Relaxed structures: PtAu3

One point defect at a time was put into PtAu3: Au vacancy (next to 10 Au and 2 Pt); Pt-on-Au antisite (next to 8 Au and 4 Pt). The perfect cell has 32 atoms. Its lattice was held, and the atoms relaxed.

PtAu3 (Pmmm), relaxed in r2SCAN:
{"group": "Pmmm", "cell": {"a": 2.91, "b": 3.975, "c": 5.846}, "sites": [["Au", "1c", 0, 0, 0.5], ["Au", "2t", 0.5, 0.5, 0.2449], ["Pt", "1a", 0, 0, 0]]}

PtAu3 (Pmmm), relaxed in PBEsol:
{"group": "Pmmm", "cell": {"a": 2.872, "b": 3.961, "c": 5.789}, "sites": [["Au", "1c", 0, 0, 0.5], ["Au", "2t", 0.5, 0.5, 0.2455], ["Pt", "1a", 0, 0, 0]]}

A neutral Au vacancy (next to 10 Au and 2 Pt) in PtAu3 (Pmmm), 32-atom cell, relaxed in r2SCAN:
{"group": "Fmmm", "cell": {"a": 11.639, "b": 11.692, "c": 15.9}, "sites": [["Au", "4a", 0, 0, 0], ["Au", "8d", 0.25, 0, 0.25], ["Au", "8g", 0.2446, 0, 0.5], ["Au", "8i", 0, 0, 0.2508], ["Au", "32p", 0.1215, 0.1253, 0.3782], ["Au", "32p", 0.1264, 0.1277, 0.1252], ["Pt", "8c", 0, 0.25, 0.25], ["Pt", "8e", 0.25, 0.25, 0], ["Pt", "8f", 0.25, 0.25, 0.25], ["Pt", "8h", 0, 0.2485, 0]]}

A neutral Au vacancy (next to 10 Au and 2 Pt) in PtAu3 (Pmmm), 32-atom cell, relaxed in PBEsol:
{"group": "Fmmm", "cell": {"a": 11.487, "b": 11.579, "c": 15.843}, "sites": [["Au", "4a", 0, 0, 0], ["Au", "8d", 0.25, 0, 0.25], ["Au", "8g", 0.2446, 0, 0.5], ["Au", "8i", 0, 0, 0.2506], ["Au", "32p", 0.1219, 0.1252, 0.3779], ["Au", "32p", 0.1262, 0.1274, 0.125], ["Pt", "8c", 0, 0.25, 0.25], ["Pt", "8e", 0.25, 0.25, 0], ["Pt", "8f", 0.25, 0.25, 0.25], ["Pt", "8h", 0, 0.2493, 0]]}

A neutral Pt-on-Au antisite (next to 8 Au and 4 Pt) in PtAu3 (Pmmm), 32-atom cell, relaxed in r2SCAN:
{"group": "Fmm2", "cell": {"a": 11.639, "b": 15.9, "c": 11.692}, "sites": [["Au", "4a", 0, 0, 0.1218], ["Au", "4a", 0, 0, 0.3776], ["Au", "4a", 0, 0, 0.6241], ["Au", "8b", 0.25, 0.25, 0.1223], ["Au", "8b", 0.25, 0.25, 0.3777], ["Au", "8c", 0, 0.2488, 0.3771], ["Au", "8c", 0, 0.2498, 0.6221], ["Au", "8d", 0.2482, 0, 0.8774], ["Au", "8d", 0.25, 0, 0.1226], ["Au", "16e", 0.124, 0.1245, 0.7509], ["Au", "16e", 0.1255, 0.1249, 0.2496], ["Pt", "4a", 0, 0, 0.8793], ["Pt", "16e", 0.1235, 0.1245, 0.999], ["Pt", "16e", 0.1255, 0.1246, 0.5002]]}

A neutral Pt-on-Au antisite (next to 8 Au and 4 Pt) in PtAu3 (Pmmm), 32-atom cell, relaxed in PBEsol:
{"group": "Fmm2", "cell": {"a": 11.487, "b": 15.843, "c": 11.579}, "sites": [["Au", "4a", 0, 0, 0.122], ["Au", "4a", 0, 0, 0.3774], ["Au", "4a", 0, 0, 0.6244], ["Au", "8b", 0.25, 0.25, 0.1226], ["Au", "8b", 0.25, 0.25, 0.3774], ["Au", "8c", 0, 0.249, 0.3768], ["Au", "8c", 0, 0.2499, 0.6224], ["Au", "8d", 0.2484, 0, 0.8772], ["Au", "8d", 0.25, 0, 0.6229], ["Au", "16e", 0.1242, 0.1246, 0.7508], ["Au", "16e", 0.1254, 0.1248, 0.2497], ["Pt", "4a", 0, 0, 0.8789], ["Pt", "16e", 0.1237, 0.1245, 0.999], ["Pt", "16e", 0.1254, 0.1247, 0.5002]]}
